Relaxed structures: CoNi12Ag3

In CoNi12Ag3, every Co atom was replaced by Mn, Fe or Pd. Each began in the structure of CoNi12Ag3, and the atoms and the lattice relaxed within its symmetry.

CoNi12Ag3 (P4/mmm), spin-polarized, relaxed in PBEsol:
{"group": "P4/mmm", "cell": {"a": 3.589, "c": 14.324}, "sites": [["Ag", "1b", 0, 0, 0.5], ["Ag", "2g", 0, 0, 0.2436], ["Co", "1a", 0, 0, 0], ["Ni", "1c", 0.5, 0.5, 0], ["Ni", "1d", 0.5, 0.5, 0.5], ["Ni", "2h", 0.5, 0.5, 0.2444], ["Ni", "4i", 0, 0.5, 0.1141], ["Ni", "4i", 0, 0.5, 0.3719]]}
